Relaxed structures: In3GaSe2S2

Biaxial strain was applied to In3GaSe2S2 in the (0001) plane. Positive strain is tensile. The atoms and the rest of the lattice relaxed, so that the only stress is the imposed one.

In3GaSe2S2 (P3m1), relaxed in PBE+D3(BJ) (VASP):
{"group": "P3m1", "cell": {"a": 3.885, "c": 16.307}, "sites": [["Ga", "1a", 0, 0, 0.6648], ["In", "1a", 0, 0, 0.8256], ["In", "1c", "2/3", "1/3", 0.1654], ["In", "1c", "2/3", "1/3", 0.3369], ["S", "1a", 0, 0, 0.093], ["S", "1a", 0, 0, 0.4096], ["Se", "1c", "2/3", "1/3", 0.5953], ["Se", "1c", "2/3", "1/3", 0.9094]]}

In3GaSe2S2 (P3m1), relaxed in r2SCAN+rVV10 (VASP):
{"group": "P3m1", "cell": {"a": 3.874, "c": 16.455}, "sites": [["Ga", "1a", 0, 0, 0.6655], ["In", "1a", 0, 0, 0.8244], ["In", "1c", "2/3", "1/3", 0.1665], ["In", "1c", "2/3", "1/3", 0.3362], ["S", "1a", 0, 0, 0.0956], ["S", "1a", 0, 0, 0.4075], ["Se", "1c", "2/3", "1/3", 0.5979], ["Se", "1c", "2/3", "1/3", 0.9064]]}

In3GaSe2S2 (P3m1), -1% biaxial strain in the (0001) plane, relaxed in PBE+D3(BJ) (VASP):
{"group": "P3m1", "cell": {"a": 3.846, "c": 16.407}, "sites": [["Ga", "1a", 0, 0, 0.6653], ["In", "1a", 0, 0, 0.825], ["In", "1c", "2/3", "1/3", 0.166], ["In", "1c", "2/3", "1/3", 0.3363], ["S", "1a", 0, 0, 0.0927], ["S", "1a", 0, 0, 0.41], ["Se", "1c", "2/3", "1/3", 0.5952], ["Se", "1c", "2/3", "1/3", 0.9097]]}

In3GaSe2S2 (P3m1), -1% biaxial strain in the (0001) plane, relaxed in r2SCAN+rVV10 (VASP):
{"group": "P3m1", "cell": {"a": 3.835, "c": 16.555}, "sites": [["Ga", "1a", 0, 0, 0.6659], ["In", "1a", 0, 0, 0.8237], ["In", "1c", "2/3", "1/3", 0.1672], ["In", "1c", "2/3", "1/3", 0.3357], ["S", "1a", 0, 0, 0.0953], ["S", "1a", 0, 0, 0.4079], ["Se", "1c", "2/3", "1/3", 0.5977], ["Se", "1c", "2/3", "1/3", 0.9066]]}

In3GaSe2S2 (P3m1), -2% biaxial strain in the (0001) plane, relaxed in PBE+D3(BJ) (VASP):
{"group": "P3m1", "cell": {"a": 3.807, "c": 16.5}, "sites": [["Ga", "1a", 0, 0, 0.6657], ["In", "1a", 0, 0, 0.8244], ["In", "1c", "2/3", "1/3", 0.1666], ["In", "1c", "2/3", "1/3", 0.3358], ["S", "1a", 0, 0, 0.0923], ["S", "1a", 0, 0, 0.4104], ["Se", "1c", "2/3", "1/3", 0.595], ["Se", "1c", "2/3", "1/3", 0.9099]]}

In3GaSe2S2 (P3m1), -2% biaxial strain in the (0001) plane, relaxed in r2SCAN+rVV10 (VASP):
{"group": "P3m1", "cell": {"a": 3.796, "c": 16.668}, "sites": [["Ga", "1a", 0, 0, 0.6666], ["In", "1a", 0, 0, 0.8232], ["In", "1c", "2/3", "1/3", 0.1677], ["In", "1c", "2/3", "1/3", 0.335], ["S", "1a", 0, 0, 0.0949], ["S", "1a", 0, 0, 0.4081], ["Se", "1c", "2/3", "1/3", 0.5978], ["Se", "1c", "2/3", "1/3", 0.9068]]}

In3GaSe2S2 (P3m1), -3% biaxial strain in the (0001) plane, relaxed in PBE+D3(BJ) (VASP):
{"group": "P3m1", "cell": {"a": 3.768, "c": 16.59}, "sites": [["Ga", "1a", 0, 0, 0.6662], ["In", "1a", 0, 0, 0.8238], ["In", "1c", "2/3", "1/3", 0.1671], ["In", "1c", "2/3", "1/3", 0.3352], ["S", "1a", 0, 0, 0.0918], ["S", "1a", 0, 0, 0.4108], ["Se", "1c", "2/3", "1/3", 0.5948], ["Se", "1c", "2/3", "1/3", 0.9103]]}

In3GaSe2S2 (P3m1), -3% biaxial strain in the (0001) plane, relaxed in r2SCAN+rVV10 (VASP):
{"group": "P3m1", "cell": {"a": 3.758, "c": 16.758}, "sites": [["Ga", "1a", 0, 0, 0.667], ["In", "1a", 0, 0, 0.8226], ["In", "1c", "2/3", "1/3", 0.1682], ["In", "1c", "2/3", "1/3", 0.3345], ["S", "1a", 0, 0, 0.0945], ["S", "1a", 0, 0, 0.4085], ["Se", "1c", "2/3", "1/3", 0.5976], ["Se", "1c", "2/3", "1/3", 0.9071]]}

In3GaSe2S2 (P3m1), -3% biaxial strain in the (0001) plane, other dimensions held, relaxed in PBE+D3(BJ) (VASP):
{"group": "P3m1", "cell": {"a": 3.768, "c": 16.307}, "sites": [["Ga", "1a", 0, 0, 0.665], ["In", "1a", 0, 0, 0.8248], ["In", "1c", "2/3", "1/3", 0.1659], ["In", "1c", "2/3", "1/3", 0.3364], ["S", "1a", 0, 0, 0.0898], ["S", "1a", 0, 0, 0.4129], ["Se", "1c", "2/3", "1/3", 0.5928], ["Se", "1c", "2/3", "1/3", 0.9124]]}

In3GaSe2S2 (P3m1), -3% biaxial strain in the (0001) plane, other dimensions held, relaxed in r2SCAN+rVV10 (VASP):
{"group": "P3m1", "cell": {"a": 3.758, "c": 16.456}, "sites": [["Ga", "1a", 0, 0, 0.6658], ["In", "1a", 0, 0, 0.8237], ["In", "1c", "2/3", "1/3", 0.1669], ["In", "1c", "2/3", "1/3", 0.3356], ["S", "1a", 0, 0, 0.0923], ["S", "1a", 0, 0, 0.4108], ["Se", "1c", "2/3", "1/3", 0.5955], ["Se", "1c", "2/3", "1/3", 0.9094]]}
